Relaxed structures: Ti6RuCu5

One point defect at a time was put into Ti6RuCu5: Ti vacancy (site 3 of 4); Ru-on-Cu antisite (site 3 of 3); H interstitial. The perfect cell has 36 atoms. Its lattice was held, and the atoms relaxed.

Ti6RuCu5 (Cm), relaxed in r2SCAN:
{"group": "Cm", "cell": {"a": 4.371, "b": 13.147, "c": 5.952, "beta": 90.0}, "sites": [["Cu", "2a", 0.4999, 0.5, 0.1178], ["Cu", "4b", 0, 0.1635, 0.8917], ["Cu", "4b", 0.0001, 0.3285, 0.1107], ["Ru", "2a", 0.4999, 0, 0.8695], ["Ti", "2a", 0, 0.5, 0.3545], ["Ti", "2a", 0.4999, 0.5, 0.6476], ["Ti", "4b", 0.0001, 0.1674, 0.3544], ["Ti", "4b", 0.5, 0.166, 0.6485]]}

Ti6RuCu5 (Cm), relaxed in PBEsol:
{"group": "Cm", "cell": {"a": 4.34, "b": 13.059, "c": 5.905, "beta": 90.0}, "sites": [["Cu", "2a", 0.4999, 0.5, 0.1187], ["Cu", "4b", 0, 0.1632, 0.8911], ["Cu", "4b", 0.0001, 0.3285, 0.1112], ["Ru", "2a", 0.4999, 0, 0.869], ["Ti", "2a", 0.4999, 0.5, 0.6458], ["Ti", "2a", 0.5, 0, 0.3555], ["Ti", "4b", 0, 0.3337, 0.6477], ["Ti", "4b", 0.0001, 0.1676, 0.3555]]}

A neutral Ti vacancy (site 3 of 4) in Ti6RuCu5 (Cm), 36-atom cell, relaxed in r2SCAN:
35
Lattice="-4.3706 0 5.9524 2.1853 -6.5734 5.9524 2.1853 6.5734 5.9524" pbc="T T T"
Ti -0.068 0 2.017
Ti -0.055 -2.239 3.857
Ti -2.156 0 3.878
Ti -0.055 2.239 3.857
Cu 0.259 0 5.061
Cu 2.187 -4.362 6.599
Cu 0.009 -2.119 6.582
Cu 0.009 2.119 6.582
Cu 2.187 4.362 6.599
Ru -2.069 0 6.654
Ru 2.148 0 6.783
Ti -2.171 -2.16 8.044
Ti 0.051 0 8.04
Ti -2.171 2.16 8.044
Ti -0.027 -4.375 8.061
Ti 2.19 -2.18 8.064
Ti 2.19 2.18 8.064
Ti -0.027 4.375 8.061
Ti -2.192 -4.329 9.821
Ti 0.046 -2.228 9.834
Ti 2.17 0 9.823
Ti 0.046 2.228 9.834
Ti -2.192 4.329 9.821
Cu -0.186 0 11.124
Cu -2.19 -2.091 11.164
Cu -2.19 2.091 11.164
Cu -0.014 -4.296 11.288
Cu 2.186 -2.264 11.289
Cu 2.186 2.264 11.289
Cu -0.014 4.296 11.288
Cu -0.025 -2.136 12.569
Cu -0.025 2.136 12.569
Ru 2.139 0 12.684
Ti -0.005 0 14.058
Cu 0.013 0 17.178

A neutral Ti vacancy (site 3 of 4) in Ti6RuCu5 (Cm), 36-atom cell, relaxed in PBEsol:
35
Lattice="-4.3405 0 5.9054 2.1702 -6.5293 5.9054 2.1702 6.5293 5.9054" pbc="T T T"
Ti -0.034 0 2.004
Ti -0.055 -2.222 3.807
Ti -2.125 0 3.832
Ti -0.055 2.222 3.807
Cu 0.354 0 4.946
Cu 2.169 -4.323 6.546
Cu 0.012 -2.072 6.528
Cu 0.012 2.072 6.528
Cu 2.169 4.323 6.546
Ru -2.013 0 6.574
Ru 2.115 0 6.791
Ti -0.032 -4.34 7.989
Ti 2.171 -2.167 8.012
Ti -2.16 -2.129 8.003
Ti 0.009 0 8.036
Ti -2.16 2.129 8.003
Ti 2.171 2.167 8.012
Ti -0.032 4.34 7.989
Ti -2.175 -4.297 9.742
Ti -2.175 4.297 9.742
Ti 0.033 -2.22 9.754
Ti 2.148 0 9.766
Ti 0.033 2.22 9.754
Cu -0.244 0 11.022
Cu -2.179 -2.043 11.062
Cu -2.179 2.043 11.062
Cu -0.014 -4.268 11.199
Cu 2.166 -2.261 11.197
Cu 2.166 2.261 11.197
Cu -0.014 4.268 11.199
Cu -0.034 -2.117 12.475
Cu -0.034 2.117 12.475
Ru 2.127 0 12.575
Ti -0.001 0 13.965
Cu 0.033 0 17.042

A neutral Ru-on-Cu antisite (site 3 of 3) in Ti6RuCu5 (Cm), 36-atom cell, relaxed in r2SCAN:
36
Lattice="-4.3706 0 5.9524 2.1853 -6.5734 5.9524 2.1853 6.5734 5.9524" pbc="T T T"
Ti 0.013 0 2.059
Ti 0 -2.161 3.842
Ti -2.154 0 3.806
Ti 0 2.161 3.842
Ru -0.011 0 5.115
Cu 2.185 -4.392 6.598
Cu 0.018 -2.188 6.638
Cu 0.018 2.188 6.638
Cu 2.185 4.392 6.598
Ru -2.148 0 6.752
Ru 2.146 0 6.763
Ti -0.025 -4.395 8.023
Ti -2.164 -2.186 8.035
Ti -2.164 2.186 8.035
Ti -0.025 4.395 8.023
Ti 2.19 -2.169 8.067
Ti 0.001 0 8.134
Ti 2.19 2.169 8.067
Ti -2.176 -4.369 9.806
Ti -0.008 -2.218 9.81
Ti -2.222 0 9.779
Ti 2.19 0 9.824
Ti -0.008 2.218 9.81
Ti -2.176 4.369 9.806
Cu 0.019 -4.339 11.247
Cu 2.183 -2.271 11.236
Cu -2.198 -2.236 11.245
Cu -0.041 0 11.204
Cu -2.198 2.236 11.245
Cu 2.183 2.271 11.236
Cu 0.019 4.339 11.247
Cu -0.014 -2.16 12.54
Cu -0.014 2.16 12.54
Ru 2.178 0 12.655
Ti -0.016 0 14.006
Cu 0.04 0 17.165

A neutral Ru-on-Cu antisite (site 3 of 3) in Ti6RuCu5 (Cm), 36-atom cell, relaxed in PBEsol:
36
Lattice="-4.3405 0 5.9054 2.1702 -6.5293 5.9054 2.1702 6.5293 5.9054" pbc="T T T"
Ti 0.01 0 2.056
Ti 0 -2.152 3.806
Ti -2.143 0 3.771
Ti 0 2.152 3.806
Ru -0.008 0 5.069
Cu 2.169 -4.367 6.549
Cu 2.169 4.367 6.549
Cu 0.016 -2.168 6.586
Cu 0.016 2.168 6.586
Ru -2.139 0 6.706
Ru 2.141 0 6.713
Ti -0.024 -4.362 7.966
Ti -2.151 -2.177 7.977
Ti 2.176 -2.161 8.006
Ti -2.151 2.177 7.977
Ti 2.176 2.161 8.006
Ti -0.024 4.362 7.966
Ti 0.001 0 8.073
Ti -2.162 -4.337 9.724
Ti -0.007 -2.205 9.725
Ti -2.202 0 9.696
Ti 2.175 0 9.735
Ti -0.007 2.205 9.725
Ti -2.162 4.337 9.724
Cu 2.168 -2.251 11.144
Cu -0.034 0 11.11
Cu 2.168 2.251 11.144
Cu 0.017 -4.312 11.156
Cu -2.183 -2.219 11.152
Cu -2.183 2.219 11.152
Cu 0.017 4.312 11.156
Cu -0.013 -2.141 12.444
Cu -0.013 2.141 12.444
Ru 2.164 0 12.562
Ti -0.013 0 13.907
Cu 0.035 0 17.024

A neutral H interstitial in Ti6RuCu5 (Cm), 36-atom cell, relaxed in r2SCAN:
37
Lattice="-4.3706 0 5.9524 2.1853 -6.5734 5.9524 2.1853 6.5734 5.9524" pbc="T T T"
Ti -0.027 0.023 2.121
Ti -0.029 -2.172 3.864
Ti -2.215 0.021 3.865
Ti -0.002 2.185 3.899
Cu -0.035 0.012 5.284
Cu 2.15 -4.405 6.607
Cu -0.033 -2.121 6.615
Cu -0.03 2.167 6.623
Cu 2.166 4.455 6.621
Ru 2.154 0.037 6.738
Ru -2.216 0.03 6.754
Ti -0.064 -4.41 8.036
Ti 2.19 -2.108 8.038
Ti -2.212 -2.147 8.075
Ti -0.033 0.033 8.08
Ti -2.219 2.21 8.071
Ti 2.154 2.218 8.071
Ti -0.027 4.413 8.066
H 1.062 -3.258 8.948
Ti -2.216 -4.348 9.817
Ti -2.218 0.03 9.82
Ti 2.16 0.037 9.817
Ti -0.032 2.234 9.816
Ti -2.209 4.408 9.815
Ti -0.059 -2.13 9.853
Cu -0.029 0.05 11.233
Cu -0.035 -4.286 11.286
Cu -2.221 -2.233 11.274
Cu 2.168 -2.235 11.279
Cu -2.212 2.294 11.271
Cu 2.149 2.286 11.265
Cu -0.026 4.349 11.269
Cu -0.02 -2.11 12.567
Cu -0.042 2.19 12.572
Ru 2.16 0.019 12.69
Ti -0.029 0.032 14.023
Cu -0.025 0.026 17.175

A neutral H interstitial in Ti6RuCu5 (Cm), 36-atom cell, relaxed in PBEsol:
37
Lattice="-4.3405 0 5.9054 2.1702 -6.5293 5.9054 2.1702 6.5293 5.9054" pbc="T T T"
Ti -0.027 0.022 2.115
Ti -0.029 -2.161 3.828
Ti -2.199 0.021 3.827
Ti 0 2.168 3.865
Cu -0.034 0.005 5.239
Cu 2.134 -4.375 6.561
Cu -0.032 -2.109 6.572
Cu -0.029 2.146 6.573
Cu 2.15 4.43 6.57
Ru -2.201 0.032 6.704
Ru 2.139 0.04 6.689
Ti -0.065 -4.381 7.974
Ti -2.198 -2.136 8.016
Ti 2.178 -2.095 7.977
Ti -0.032 0.033 8.028
Ti -2.204 2.2 8.011
Ti 2.138 2.208 8.012
Ti -0.026 4.379 8.005
H 1.055 -3.237 8.876
Ti -2.201 -4.314 9.733
Ti -2.203 0.031 9.735
Ti 2.145 0.036 9.734
Ti -0.031 2.222 9.733
Ti -2.193 4.376 9.732
Ti -0.061 -2.115 9.771
Cu -0.03 0.053 11.139
Cu -0.034 -4.257 11.191
Cu -2.208 -2.214 11.183
Cu 2.152 -2.223 11.182
Cu -2.194 2.279 11.179
Cu 2.134 2.268 11.173
Cu -0.025 4.322 11.178
Cu -0.017 -2.091 12.469
Cu -0.043 2.173 12.476
Ru 2.144 0.014 12.592
Ti -0.029 0.033 13.923
Cu -0.024 0.029 17.034
